Relaxed structures from a DFT study of As on O's site in BaTiO3 (P4mm)

They can include metastable forms and reference structures, such as a clean host or a free molecule. Learned potentials proposed many of the starting structures, and made any amorphous part.

A periodic cell (AsBa26O77Ti26, charge +4, atomic moments summing to 0.7 μB), relaxed in r2SCAN:
130
Lattice="11.9159 3.972 0 0 11.9159 -4.1134 3.972 0 12.3402" pbc="T T T"
Ti 9.816 9.997 -2.267
Ti 5.914 9.934 -2.182
Ti 9.926 13.901 -2.159
Ti 1.968 9.824 -2.135
O 11.867 10.008 -2.072
O 1.976 7.946 -1.989
O 5.953 7.954 -2.015
O 3.977 9.915 -1.993
O 7.915 9.965 -2.044
O 5.963 11.917 -1.994
O 9.881 11.954 -2.033
O 7.94 13.934 -1.995
O 11.901 13.91 -1.999
O 2.055 11.831 -1.859
Ba 11.533 8.299 -0.183
Ba 4.087 4.065 -0.07
Ba 7.908 3.97 -0.048
Ba 3.962 7.954 -0.023
Ba 7.865 7.971 -0.039
Ba 7.914 11.918 -0.007
Ba 11.853 11.954 -0.025
O 5.924 1.994 0.149
O 1.942 5.972 0.102
O 5.942 5.973 0.142
O 9.896 5.988 0.054
Ba 4.101 11.774 0.147
O 9.899 13.903 0.133
O 1.969 9.917 0.156
O 5.963 9.906 0.179
O 9.8 10.028 0.175
As 1.481 2.497 0.591
O 2.024 3.695 1.796
O 12.19 5.902 1.776
Ti 9.76 5.971 1.923
Ti 1.916 6.098 1.941
Ti 6.041 1.97 1.984
Ti 5.856 5.947 1.986
Ti 5.935 9.887 2.03
Ti 1.941 9.987 1.988
Ti 9.832 9.976 2.041
Ti 9.877 13.912 1.98
O 5.939 3.981 2.13
O 9.96 4.018 2.093
O 3.94 5.916 2.107
O 7.947 5.958 2.089
O 1.958 7.921 2.111
O 9.953 7.913 2.099
O 11.929 9.893 2.105
O 5.951 11.909 2.148
O 11.899 13.902 2.119
O 5.937 7.927 2.153
O 3.958 9.909 2.151
O 7.93 9.906 2.182
O 9.908 11.917 2.158
O 4.032 1.907 2.257
Ti 2.295 1.65 2.625
Ba 7.931 3.98 4.105
Ba 3.947 7.939 4.11
Ba 7.922 7.93 4.115
Ba 11.879 7.952 4.099
Ba 3.954 11.886 4.128
Ba 7.916 11.916 4.119
Ba 11.87 11.921 4.098
Ba 11.843 3.918 4.159
Ba 4.014 4.008 4.171
O 5.944 5.961 4.231
O 9.98 5.955 4.187
O 9.904 9.929 4.213
O 13.884 9.855 4.183
O 9.874 13.912 4.248
O 13.866 13.898 4.214
O 1.949 1.998 4.337
O 5.956 1.984 4.257
O 5.94 9.941 4.259
Ti 13.866 9.917 6.048
Ti 13.856 13.865 6.042
Ti 5.949 1.978 6.087
Ti 5.943 5.95 6.079
Ti 9.922 5.965 6.055
Ti 5.939 9.9 6.091
Ti 9.901 9.927 6.066
Ti 9.893 13.909 6.075
O 3.942 1.981 6.248
O 7.928 1.993 6.242
O 5.936 3.984 6.224
O 9.915 3.976 6.219
O 3.954 5.964 6.207
O 7.944 5.963 6.199
O 9.914 7.949 6.194
O 13.884 7.942 6.248
O 5.942 7.961 6.234
O 3.94 9.924 6.209
O 7.916 9.945 6.227
O 11.888 9.93 6.182
O 9.888 11.93 6.221
O 13.868 11.914 6.175
O 11.882 13.907 6.214
O 13.891 3.966 6.253
O 11.909 5.955 6.251
Ti 13.892 5.97 6.345
O 5.915 11.99 6.29
Ba 3.941 4.017 8.211
Ba 7.935 4.002 8.191
Ba 11.863 3.962 8.23
Ba 3.946 7.931 8.175
Ba 7.927 7.933 8.187
Ba 11.864 7.961 8.201
Ba 7.955 11.885 8.2
Ba 11.871 11.936 8.157
Ba 15.775 15.753 8.154
O 5.928 2.007 8.289
O 9.911 5.971 8.327
O 13.893 5.957 8.304
O 9.893 9.943 8.32
O 13.842 9.977 8.261
O 13.869 13.906 8.34
O 5.948 5.953 8.356
O 5.939 9.941 8.37
Ti 5.915 1.993 10.071
Ti 5.923 5.934 10.196
Ti 13.844 5.946 10.249
Ti 9.896 5.984 10.153
O 13.821 7.995 10.25
O 9.919 3.989 10.327
O 13.878 3.998 10.314
O 7.936 5.973 10.332
O 11.915 5.967 10.321
O 3.956 2.033 10.38
O 7.864 2.023 10.405
O 5.91 3.986 10.39

A periodic cell (AsBa12O35Ti12, charge +3), relaxed in r2SCAN:
60
Lattice="-3.972 -7.944 -4.1134 3.972 -7.944 4.1134 -7.944 3.972 4.1134" pbc="T T T"
Ti -5.87 -5.922 -2.188
O -3.961 -5.928 -2.075
O -7.962 -5.93 -2.011
O -2.021 -3.954 -1.975
Ti -1.926 -5.91 -1.79
Ba -3.911 -11.89 -0.059
Ba -0.184 -11.775 0.028
Ba -0.032 -7.974 0.003
Ba -3.975 -7.937 0.024
O -1.997 -5.963 0.043
O -9.908 -5.904 0.017
Ba -3.989 -3.953 0.013
O -2.005 -1.957 0.044
O -1.977 -13.86 0.091
Ba -7.837 -4.065 0.056
O -5.997 -1.958 0.115
O -2.11 -9.899 0.23
O -5.963 -6.067 0.214
Ti -6.264 -10.217 1.57
Ti -9.938 -5.929 1.887
Ti -1.945 -1.909 1.918
O -2.007 -3.991 2.038
O -9.942 -3.905 2.013
O 1.955 -3.931 2.045
Ti -5.927 -1.937 1.978
O 0 -1.949 2.009
O -2.004 0.025 2.044
Ti -1.902 -9.862 2.085
O -0.07 -9.921 2.122
O -2.013 -7.929 2.135
O 1.93 -7.914 2.062
O -8.001 -5.971 2.123
O -3.995 -5.979 2.116
Ti -5.951 -5.906 2.051
Ti -1.953 -5.877 2.115
O -0.033 -5.936 2.058
O -5.999 -4.014 2.102
O -7.983 -1.953 2.107
O -4.034 -1.986 2.075
O -5.926 0.038 2.115
O -2.039 -11.923 2.162
O -4.294 -9.918 2.423
O -6.024 -8.146 2.386
As -5.624 -9.472 3.614
O -1.948 -1.953 3.93
Ba -4.075 -4.02 3.981
Ba 0.053 -7.919 4.083
O -1.882 -5.869 4.136
O -6.034 -1.976 4.145
Ba -3.98 0.029 4.067
Ba -7.935 0.058 4.103
Ba -3.671 -7.649 4.239
O -5.98 -5.974 4.218
Ti -6.037 -2 5.982
O -4.078 -2.039 6.015
Ti -5.894 -5.965 6.103
Ti -1.851 -5.952 6.143
O -2.073 -4.04 6.076
O -4.014 -5.92 6.216
Ba -4.007 -3.954 8.179

A periodic cell (AsBa12O35Ti12, charge +5), relaxed in r2SCAN:
60
Lattice="-3.972 -7.944 -4.1134 3.972 -7.944 4.1134 -7.944 3.972 4.1134" pbc="T T T"
O -3.588 -6.097 -2.828
Ti -6.199 -5.971 -2.227
O -1.991 -11.857 -2.015
O -3.967 -9.924 -2.037
O -6 -7.87 -2.017
O -2 -4.025 -2.049
Ti -1.789 -5.955 -1.753
Ba -3.943 -7.885 -0.153
Ba -0.194 -11.652 -0.039
O -2.037 -5.977 0.027
O -5.904 -5.937 0.05
Ba -7.823 -4.013 -0.003
Ba -4.013 -3.986 -0.041
Ba -0.401 -0.374 0
O -2.027 -9.829 0.113
Ba -0.009 -4.007 0.081
O -2.123 -2.127 0.123
O -5.973 -1.993 0.147
Ti -5.747 -9.721 1.672
Ti -1.982 -9.895 1.943
Ti -10.003 -5.943 1.887
Ti -5.998 -5.937 1.9
O -3.962 -9.934 2.025
O -5.858 -7.921 1.979
Ti 1.812 -5.996 2.045
O -7.889 -5.945 2.013
O -9.841 -3.929 2.006
Ti -5.917 -2.072 1.974
Ti -2.102 -2.11 1.979
O -4.057 -13.815 2.077
O -1.936 -11.937 2.058
O -0.017 -9.921 2.084
O 1.965 -7.954 2.082
O -2.004 -7.928 2.141
O -0.016 -5.955 2.074
O -3.951 -5.939 2.111
O -5.933 -3.964 2.121
O -2.009 -3.991 2.119
O -7.911 -1.96 2.137
O -3.999 -1.993 2.125
O -5.965 0.019 2.105
Ti -2.108 -5.984 2.229
O -7.678 -9.791 2.593
O -6.057 -11.534 2.754
As -6.52 -10.164 3.937
Ba 0.008 -3.964 4.041
Ba -0.058 -7.994 4.091
Ba -3.971 -7.947 4.119
Ba -7.916 -3.992 4.133
O -2.025 -2.036 4.061
Ba -4.016 0.006 4.099
O -6.001 1.957 4.126
O -5.977 -5.999 4.201
O 1.861 -5.963 4.16
O -2.019 -5.917 4.191
Ba -4.056 -3.997 4.162
O -5.891 -1.972 4.316
Ti -6.045 -6.045 6.022
Ti -2.089 -6.132 6.206
O -3.968 -5.99 6.171

A periodic cell (AsBa26O77Ti26, charge +5), relaxed in r2SCAN:
130
Lattice="11.9159 3.972 0 0 11.9159 -4.1134 3.972 0 12.3402" pbc="T T T"
Ti 9.833 9.879 -2.17
Ti 1.96 9.971 -2.172
Ti 5.907 9.884 -2.138
O 0.025 5.966 -2.043
O 1.99 7.931 -2.006
O 5.963 7.928 -1.992
O 3.976 9.899 -2.018
O 7.947 9.903 -2.001
O 2.038 11.891 -2.034
O 5.956 11.898 -1.978
O 9.898 11.883 -1.952
Ti 9.862 13.761 -2.045
O 11.893 13.861 -1.983
O 7.914 13.89 -1.939
As 1.437 1.761 -0.22
Ba 7.858 3.909 -0.008
Ba 4.005 4.006 -0.003
O 9.825 5.933 0.025
Ba 3.934 7.933 -0.021
Ba 7.867 7.958 0.003
Ba 11.755 8.23 0.029
Ba 3.979 11.849 0.035
Ba 7.902 11.868 0.006
Ba 11.902 11.917 -0.01
O 5.947 1.969 0.15
O 1.98 5.927 0.134
O 5.933 5.946 0.132
O 1.987 9.928 0.125
O 5.934 9.902 0.143
O 9.909 13.87 0.098
O 9.868 9.947 0.152
O 12.338 5.777 1.242
Ti 9.713 5.931 1.938
Ti 6.007 1.948 1.998
Ti 5.842 5.924 1.98
Ti 1.928 5.984 1.976
Ti 1.931 9.905 1.963
Ti 5.887 9.882 1.979
Ti 9.846 9.958 2.005
Ti 9.88 13.905 1.956
O 3.958 1.972 2.106
O 1.961 3.883 2.109
O 5.942 3.969 2.121
O 9.936 4.028 2.129
O 3.964 5.924 2.12
O 7.924 5.962 2.1
O 1.996 7.924 2.105
O 5.938 7.947 2.146
O 10.002 7.857 2.099
O 3.98 9.935 2.143
O 7.947 9.892 2.147
O 11.931 9.931 2.135
O 5.96 11.921 2.094
O 9.914 11.894 2.126
O 11.926 13.89 2.085
Ti 2.156 2.012 2.381
Ba 11.893 3.914 4.122
Ba 7.923 3.96 4.099
Ba 3.959 7.919 4.095
Ba 7.915 7.932 4.099
Ba 11.895 7.973 4.136
Ba 3.945 11.859 4.123
Ba 7.968 11.869 4.061
Ba 11.897 11.887 4.069
O 1.921 1.956 4.157
O 5.929 1.976 4.203
Ba 3.987 3.988 4.161
O 5.946 5.951 4.229
O 10.001 5.961 4.151
O 9.9 9.913 4.22
O 13.902 9.906 4.222
O 9.943 13.907 4.188
O 13.875 13.881 4.193
O 5.946 10.03 4.342
Ti 5.924 1.917 6.037
Ti 9.93 5.966 6.012
Ti 13.87 13.799 6.007
Ti 9.997 13.894 6.021
Ti 5.926 5.873 6.077
Ti 9.914 9.919 6.066
Ti 13.862 9.876 6.058
O 3.956 1.987 6.19
O 7.952 1.989 6.204
O 5.96 3.992 6.219
O 9.952 3.965 6.174
O 13.906 3.986 6.244
O 3.978 5.961 6.228
O 7.986 5.966 6.169
O 11.938 5.966 6.226
O 5.965 7.959 6.214
O 9.915 7.952 6.194
O 13.903 7.953 6.22
Ti 5.949 9.765 6.169
O 3.934 9.909 6.208
O 11.902 9.915 6.196
O 9.934 11.92 6.196
O 13.874 11.919 6.196
O 11.907 13.91 6.195
Ti 13.896 5.916 6.347
O 7.905 9.991 6.258
O 5.863 12.291 6.895
Ba 8.022 4.056 8.09
O 5.921 1.94 8.169
Ba 3.931 4.016 8.199
Ba 11.89 3.968 8.2
Ba 3.914 7.89 8.209
Ba 7.953 7.931 8.196
Ba 11.869 7.932 8.205
Ba 11.88 11.873 8.188
O 5.968 5.996 8.3
O 9.928 5.958 8.344
O 13.957 5.964 8.29
O 5.917 9.891 8.329
O 13.867 9.922 8.337
Ba 8.094 11.851 8.258
Ba 15.519 15.484 8.26
O 9.928 9.898 8.353
O 13.75 13.774 8.428
Ti 6.199 2.228 9.881
Ti 5.906 6.061 10.143
O 7.964 1.985 10.24
O 6.059 4.004 10.199
Ti 9.824 5.949 10.183
O 9.921 3.958 10.331
O 13.911 4.016 10.296
O 7.958 5.965 10.329
O 11.925 5.952 10.323
O 13.912 7.93 10.324
Ti 13.72 5.928 10.363
O 4.242 2.13 10.8

A periodic cell (AsBa12O35Ti12, charge +5), relaxed in r2SCAN:
60
Lattice="-3.972 -7.944 -4.1134 3.972 -7.944 4.1134 -7.944 3.972 4.1134" pbc="T T T"
O -3.712 -5.974 -2.609
Ti -6.111 -5.932 -2.222
O -1.95 -11.875 -2.004
O -3.917 -9.93 -2.019
O -5.91 -7.951 -2.034
O -7.934 -5.947 -2.023
Ti -1.712 -5.952 -1.609
Ba -3.961 -7.915 -0.051
Ba -3.949 -11.894 -0.026
Ba -0.238 -11.526 -0.022
O -5.966 -9.92 0.002
Ba -7.86 -4.016 -0.017
Ba -4.004 -3.961 -0.011
Ba -0.222 -0.348 -0.034
O -5.89 -5.979 0.111
O -1.989 -5.958 0.147
O -9.93 -5.923 0.063
Ba 0.072 -3.962 0.073
O -2.031 -2.104 0.122
O -5.962 -1.979 0.145
O -2.044 -9.802 0.177
Ti -5.766 -9.941 1.765
Ti -9.969 -5.899 1.905
Ti -1.975 -9.794 2.034
Ti -5.993 -5.986 1.951
O -9.889 -3.86 2.037
Ti -5.878 -2.035 1.979
Ti -2.05 -1.99 1.988
O -9.922 -0.124 2.028
O -1.928 -11.988 2.101
O -5.952 -11.83 2.136
O -3.966 -9.922 2.139
O -0.002 -9.925 2.126
O -5.934 -7.989 2.141
O 2.006 -7.988 2.119
O -3.936 -5.952 2.141
O 0.013 -5.95 2.096
O -7.911 -5.892 2.057
Ti 1.818 -5.933 2.082
O -5.913 -3.953 2.122
O -3.953 -1.985 2.119
O -5.925 0.045 2.122
O -1.974 -7.933 2.176
Ti -2.084 -5.883 2.231
O -1.971 -3.99 2.151
O -7.867 -1.97 2.208
O -7.611 -9.901 2.828
Ba -0.019 -7.96 4.125
Ba -4.023 -3.979 4.148
Ba -3.987 0.03 4.098
Ba -3.937 -7.903 4.159
O -5.972 -5.977 4.234
O 1.912 -5.957 4.163
O -1.979 -5.937 4.194
Ba -7.856 -3.968 4.171
As -6.616 -9.901 4.252
O -5.835 -1.978 4.365
Ti -6.007 -5.969 6.058
Ti -2.045 -6.006 6.132
O -3.955 -6.012 6.187

A periodic cell (AsBa12O35Ti12, charge +4, atomic moments summing to 0.7 μB), relaxed in r2SCAN:
60
Lattice="-3.972 -7.944 -4.1134 3.972 -7.944 4.1134 -7.944 3.972 4.1134" pbc="T T T"
O -3.727 -5.995 -2.535
Ti -6.088 -5.917 -2.224
O -1.985 -11.884 -2.053
O -3.939 -9.938 -2.052
O -1.927 -7.962 -1.985
O -7.929 -5.967 -2.038
Ti -1.703 -6.134 -1.62
Ba -0.356 -11.483 -0.085
Ba -3.983 -3.993 -0.067
Ba -0.119 -0.209 -0.071
Ba -4.011 -7.942 -0.044
O -9.937 -5.928 0.033
Ba -7.903 -4.005 -0.034
O -5.895 -5.961 0.051
O -1.987 -5.995 0.146
O -1.992 -2.1 0.06
O -5.968 -1.997 0.112
O -2.121 -9.795 0.205
Ti -5.869 -9.99 1.807
Ti -6.001 -6.025 1.911
Ti -9.994 -5.924 1.86
Ti -5.865 -2.07 1.949
Ti -2.016 -1.974 1.921
O -9.918 -0.281 1.9
O -7.922 -5.907 2.011
O -1.944 -0.031 2.044
O -1.971 -11.977 2.091
O -5.945 -11.893 2.068
O 0.001 -9.95 2.121
Ti -2.022 -9.812 2.051
O 2.025 -8.009 2.106
O -5.914 -7.913 2.05
O 0.053 -5.969 2.084
O -3.923 -5.946 2.115
Ti 1.872 -5.907 2.059
O -1.956 -4.006 2.111
O -5.903 -3.949 2.101
O -3.941 -1.998 2.069
O -5.93 0.033 2.098
O -4.016 -9.918 2.18
O -1.967 -7.943 2.173
Ti -2.073 -5.895 2.17
O -7.853 -2.046 2.22
O -7.633 -9.875 2.706
Ba 0 -7.965 4.099
Ba -3.919 -7.897 4.119
Ba -4.012 -3.99 4.101
Ba -0.017 -3.945 4.077
O -2.028 -1.993 4.135
Ba -7.889 -0.003 4.125
Ba -3.977 0.013 4.065
O -5.979 -5.997 4.223
O -1.972 -5.951 4.169
O 1.921 -5.938 4.156
Ba -7.837 -4.012 4.198
O -5.817 -1.994 4.342
As -6.546 -9.521 4.405
Ti -2.029 -6.014 6.092
Ti -5.984 -5.927 6.054
O -3.968 -6.028 6.174

A periodic cell (AsBa12O35Ti12, charge +4, atomic moments summing to 0.7 μB), relaxed in r2SCAN:
60
Lattice="-3.972 -7.944 -4.1134 3.972 -7.944 4.1134 -7.944 3.972 4.1134" pbc="T T T"
Ti -5.958 -6.012 -2.223
O -3.876 -9.868 -2.055
O -1.961 -11.867 -2.032
O -5.966 -7.898 -2.027
O -3.908 -5.894 -1.975
O -1.963 -3.949 -2.009
Ti -2.012 -5.74 -1.638
Ba -3.977 -7.908 -0.064
Ba -7.602 -4.149 -0.053
Ba -0.057 -11.883 -0.033
O -1.976 -9.829 0.018
Ba 0.002 -7.935 0.007
O -9.898 -5.996 0.015
Ba -4.054 -3.917 0.025
Ba -0.348 -0.226 -0.034
O -1.939 -13.906 0.061
O -1.999 -5.949 0.122
Ba 0.003 -3.945 0.081
O -2.075 -2.059 0.093
O -5.877 -6.009 0.178
O -6.001 -1.97 0.173
O -9.906 -3.647 1.483
Ti -5.995 -9.744 1.703
Ti -2.064 -9.924 1.882
Ti -9.95 -6.072 1.918
O -1.948 -11.837 2.024
O -7.878 -9.887 2.005
O -3.971 -9.876 2.001
O 1.959 -7.947 2.046
Ti -5.968 -5.946 2.025
Ti -2.114 -2.07 1.971
Ti -6.04 -2.033 2.009
O -3.944 -13.841 2.055
O 0.014 -9.913 2.062
O -5.935 -7.947 2.115
O -1.97 -7.892 2.129
O -7.928 -5.904 2.089
O 0.047 -5.928 2.109
O -5.942 -3.957 2.149
O -1.978 -3.952 2.117
O -3.976 -1.978 2.12
O -5.95 0.034 2.101
Ti -2.042 -5.979 2.242
O -3.938 -5.944 2.162
O -7.969 -1.934 2.185
O -5.93 -11.562 2.71
Ba -3.981 0.024 4.045
Ba -0.051 -7.96 4.101
Ba -3.958 -7.933 4.131
Ba -4.024 -3.982 4.126
Ba 0.033 -3.982 4.078
O -1.961 -1.997 4.057
As -5.994 -10.528 4.165
O -5.969 -5.985 4.203
O -1.972 -5.887 4.192
O -5.967 -1.957 4.214
Ti -6.08 -5.938 6.041
Ti -6.009 -2.025 6.053
Ti -2.019 -6.103 6.234
O -3.893 -5.917 6.187

A periodic cell (AsBa12O35Ti12, charge +4, atomic moments summing to 0.7 μB), relaxed in r2SCAN:
60
Lattice="-3.972 -7.944 -4.1134 3.972 -7.944 4.1134 -7.944 3.972 4.1134" pbc="T T T"
Ti -5.892 -5.986 -2.216
O -3.919 -9.912 -2.069
O -3.9 -5.997 -2.087
O -2.001 -11.903 -2.029
O -5.966 -7.926 -2.045
O -7.952 -5.917 -2.023
Ti -1.965 -5.95 -1.754
Ba -3.93 -11.888 0.009
Ba -0.046 -11.878 0.012
Ba -3.926 -7.959 -0.01
Ba -0.008 -7.988 0.018
O -9.896 -5.934 0.048
Ba -3.945 -3.992 0.013
Ba -0.02 -3.949 0.008
O -1.991 -2.008 0.048
Ba -0.151 -0.063 0.019
O -1.971 -13.887 0.08
O -1.975 -5.981 0.067
Ba -7.573 -4.345 0.121
O -5.951 -2.011 0.124
O -2.05 -9.923 0.239
O -5.814 -6.061 0.202
Ti -6.275 -9.693 1.597
Ti -9.985 -5.924 1.922
Ti -2.065 -2.006 1.927
Ti -5.996 -2.077 1.968
O -9.896 -0.09 2.04
O -1.96 -11.934 2.143
O 0.001 -9.954 2.115
Ti -1.848 -9.942 2.072
O -5.971 -7.959 2.099
O 1.967 -7.972 2.069
O -7.874 -5.993 2.144
Ti -5.93 -6.024 2.08
O -0.012 -5.945 2.118
O -9.885 -3.972 2.065
O -5.905 -3.972 2.145
O -1.981 -3.981 2.072
O -7.934 -2.007 2.061
O -3.965 -1.971 2.079
O -5.954 0.075 2.087
O -1.986 -7.931 2.18
O -3.917 -5.969 2.168
Ti -2.007 -5.947 2.17
O -5.984 -11.608 2.449
O -4.186 -9.918 2.477
As -5.44 -10.383 3.676
O -1.952 -1.994 3.984
Ba -4.042 0.052 3.987
Ba 0.015 -7.938 4.105
Ba -4.025 -3.974 4.078
Ba -3.865 -7.814 4.213
O -5.925 -5.987 4.22
O -1.973 -5.853 4.235
O -6.019 -1.958 4.187
Ti -6.073 -1.915 6.028
Ti -5.903 -5.903 6.101
O -4.047 -1.925 6.093
Ti -1.94 -6.045 6.168
O -3.946 -5.901 6.222

A periodic cell (AsBa12O35Ti12, charge +5), relaxed in HSE06:
60
Lattice="-3.972 -7.944 -4.1134 3.972 -7.944 4.1134 -7.944 3.972 4.1134" pbc="T T T"
O -3.791 -6.179 -2.46
Ti -6.094 -5.912 -2.273
O -3.908 -9.914 -2.051
O -1.978 -11.871 -2.01
O -1.828 -7.976 -1.864
Ti -1.659 -6.199 -1.577
Ba -4.018 -7.941 -0.079
Ba -7.883 -4.039 -0.068
Ba -4.025 -3.983 -0.077
Ba -0.167 -0.297 -0.076
Ba -3.983 -11.87 -0.032
Ba -0.259 -11.481 -0.036
O -5.999 -9.911 0.052
O -5.894 -5.981 0.072
O -9.933 -5.903 0.083
O -1.989 -5.903 0.124
O -2.01 -2.131 0.081
O -5.985 -1.985 0.12
O -2.09 -9.828 0.222
Ti -5.792 -9.981 1.808
Ti -6.013 -6.057 1.885
Ti -9.989 -5.951 1.877
Ti -5.877 -2.09 1.913
Ti -2.061 -1.953 1.918
Ti -1.988 -9.758 2.013
O -7.884 -5.936 2.019
O -1.994 -0.083 2.019
O -3.972 -13.89 2.053
O -1.939 -12.046 2.077
O -6.009 -11.836 2.063
O 0.016 -9.936 2.126
O 2.028 -7.966 2.122
O -5.863 -7.902 2.064
O -1.971 -7.941 2.141
O -3.906 -5.915 2.112
O 0.025 -5.945 2.065
Ti 1.79 -5.858 2.071
O -1.958 -4.001 2.137
O -5.922 -3.906 2.076
O -3.963 -1.996 2.065
O -5.935 0.099 2.091
O -3.996 -9.939 2.159
Ti -2.107 -5.839 2.16
O -7.855 -1.97 2.281
O -7.466 -9.723 2.98
Ba -3.989 0.026 4.035
Ba -0.033 -7.956 4.099
Ba -3.921 -7.881 4.088
O 1.905 -5.957 4.136
Ba -4.01 -3.953 4.072
Ba -7.867 0.03 4.147
O -5.965 -5.916 4.249
O -1.993 -5.938 4.17
Ba -7.803 -4.005 4.19
O -5.793 -1.974 4.411
As -6.586 -9.84 4.481
O -6.076 -8.449 5.524
Ti -2.026 -6.025 6.041
Ti -5.971 -5.798 6.035
O -4.023 -6.057 6.185

A periodic cell (AsBa12O35Ti12, charge +4, net moment 1 μB), relaxed in HSE06:
60
Lattice="-3.972 -7.944 -4.1134 3.972 -7.944 4.1134 -7.944 3.972 4.1134" pbc="T T T"
O -3.663 -6.011 -2.326
Ti -6.123 -5.983 -2.229
O -3.946 -9.871 -2.084
O -5.925 -7.866 -2.065
O -1.88 -8.02 -1.915
Ti -1.627 -6.296 -1.509
Ba -0.406 -11.543 -0.182
Ba -3.981 -4.012 -0.058
O -5.97 -9.908 0.048
Ba -4.051 -7.984 -0.002
O -9.959 -5.9 0.029
Ba -7.918 -4.018 -0.046
O -1.99 -13.84 0.085
O -5.892 -5.961 0.106
O -1.966 -2.06 0.063
Ba 0.105 -8.056 0.154
O -1.951 -5.984 0.198
O -5.961 -1.998 0.151
O -2.114 -9.832 0.252
Ti -6.061 -9.954 1.819
Ti -10.053 -5.954 1.812
Ti -6.033 -6.04 1.926
Ti -2.012 -2.068 1.893
O -7.899 -5.922 2.017
O 1.934 -3.891 2.01
Ti -5.852 -2.123 1.955
O -3.954 -13.859 2.069
O -1.967 -11.892 2.121
Ti -2.143 -9.96 2.055
O 0.096 -9.988 2.111
O -5.932 -7.911 2.123
O -3.866 -5.956 2.127
O 0.087 -5.949 2.109
O -5.876 -3.951 2.104
O -1.941 -3.911 2.096
O -3.944 -1.97 2.069
O -5.94 0.093 2.093
O -5.975 -11.789 2.152
O -7.913 -9.853 2.159
O -3.999 -9.886 2.221
O -1.93 -7.904 2.198
Ti -2.048 -6.026 2.187
O -7.844 -2.081 2.245
Ba 3.836 -8.019 3.999
Ba -3.976 0.002 4.026
Ba 0.006 -7.977 4.091
Ba -3.874 -7.879 4.081
Ba -3.989 -3.984 4.08
Ba -0.059 -3.962 4.084
Ba -7.914 -0.001 4.114
O -5.96 -5.985 4.235
O -1.974 -5.918 4.183
O -5.91 -1.983 4.261
As -6.48 -9.375 4.727
O -5.875 -8.248 5.954
Ti -6.009 -5.867 6.046
Ti -2.074 -6.033 6.094
Ti -6.014 -1.93 6.058
O -3.944 -5.996 6.191
O -5.935 -4.017 6.192

A periodic cell (AsBa12O35Ti12, charge +3), relaxed in HSE06:
60
Lattice="-3.972 -7.944 -4.1134 3.972 -7.944 4.1134 -7.944 3.972 4.1134" pbc="T T T"
Ti -6.082 -5.98 -2.235
O -3.734 -5.972 -2.229
O -3.944 -9.881 -2.092
O -5.924 -7.876 -2.068
O -1.865 -8.07 -1.903
Ti -1.597 -6.34 -1.542
Ba -0.386 -11.58 -0.203
Ba -7.926 -4.015 -0.054
Ba -3.956 -4.033 -0.091
Ba -4.038 -7.977 -0.026
O -9.955 -5.906 0.019
O -1.98 -13.851 0.076
O -5.958 -9.911 0.05
O -5.886 -5.953 0.079
O -1.962 -2.052 0.068
O -5.954 -2.005 0.143
Ba 0.101 -8.066 0.157
O -1.967 -5.969 0.22
O -2.121 -9.834 0.251
Ti -6.063 -9.934 1.825
Ti -10.052 -5.979 1.797
Ti -6.022 -6.037 1.895
Ti -5.845 -2.135 1.944
Ti -2.006 -2.065 1.893
O -9.858 -0.212 1.939
Ti -2.143 -9.965 2.044
O -7.887 -5.936 1.998
O -3.932 -13.862 2.067
O -1.981 -11.882 2.11
O 0.089 -9.973 2.106
O -7.927 -9.861 2.098
O -5.927 -7.901 2.067
O -3.879 -5.963 2.139
Ti -2.047 -6.035 2.123
O 0.083 -5.962 2.111
O -5.857 -3.964 2.092
O -1.942 -3.907 2.103
O -3.937 -1.967 2.07
O -5.934 0.085 2.085
O -5.971 -11.774 2.158
O -4.003 -9.882 2.228
O -1.936 -7.908 2.204
O -7.804 -2.102 2.254
Ba 3.856 -7.991 4.001
Ba -3.979 0.001 4.01
Ba 0.01 -7.972 4.083
Ba -3.897 -7.893 4.077
Ba -3.982 -3.991 4.077
Ba -0.053 -3.974 4.08
Ba -7.923 -0.017 4.091
O -5.96 -5.993 4.238
O -1.973 -5.916 4.195
O -5.915 -2.001 4.247
As -6.452 -9.384 4.822
Ti -6.014 -5.915 6.046
Ti -6.002 -1.958 6.04
Ti -2.066 -6.038 6.07
O -6.01 0.062 6.11
O -3.931 -5.984 6.188
O -5.927 -4.02 6.192

A periodic cell (AsBa12O35Ti12, charge +2, net moment 1 μB), relaxed in HSE06:
60
Lattice="-3.972 -7.944 -4.1134 3.972 -7.944 4.1134 -7.944 3.972 4.1134" pbc="T T T"
O -3.476 -5.952 -2.589
Ti -6.151 -5.954 -2.226
O -2.005 -11.807 -2.029
O -3.947 -9.868 -2.034
O -5.911 -7.863 -2.029
O -7.934 -5.93 -2.042
O -1.88 -3.941 -1.855
O -1.854 -7.951 -1.801
Ti -1.691 -6.126 -1.61
Ba -0.214 -11.749 -0.102
Ba -4.004 -7.968 0.001
Ba -7.852 -4.052 -0.008
Ba -3.99 -3.975 0.001
O -2.025 -13.866 0.077
O -5.885 -5.959 0.083
O -9.932 -5.857 0.107
O -2.01 -1.989 0.148
O -2.052 -9.913 0.218
O -2.066 -5.944 0.192
O -5.994 -1.99 0.168
Ti -6.088 -9.931 1.768
Ti -9.977 -5.957 1.907
Ti -5.959 -6.009 1.908
Ti 1.898 -10.107 1.987
Ti -2.108 -9.918 2.008
O -5.956 -7.967 2.006
Ti -5.906 -2.007 1.975
Ti -2.023 -2.007 1.969
O -1.938 -11.961 2.131
O 0.029 -9.969 2.143
O 1.966 -7.868 2.104
O -3.97 -5.979 2.14
Ti -1.976 -5.955 2.117
O -7.888 -5.947 2.06
O -0.062 -5.937 2.104
O -5.919 -3.963 2.107
O -1.994 -3.948 2.118
O -3.962 -1.957 2.106
O -5.944 0.047 2.103
O -4.008 -9.944 2.171
O -1.987 -7.959 2.16
O -7.837 -2.006 2.32
Ba 3.783 -8.076 4.023
Ba -4.018 0.035 4.049
Ba -0.031 -7.969 4.077
Ba -3.904 -7.863 4.108
Ba -4.044 -4.014 4.057
Ba -0.026 -3.949 4.057
O -1.989 -1.971 4.09
O -1.993 -5.939 4.183
Ba -7.843 -4.099 4.21
Ba -7.886 0.038 4.164
As -6.173 -9.875 4.338
O -5.97 -6.046 4.282
O -5.966 -1.968 4.254
Ti -5.966 -2.054 6.049
Ti -2.094 -5.926 6.051
O -2.006 -3.948 6.132
O -4 -1.958 6.082
O -3.921 -5.938 6.198
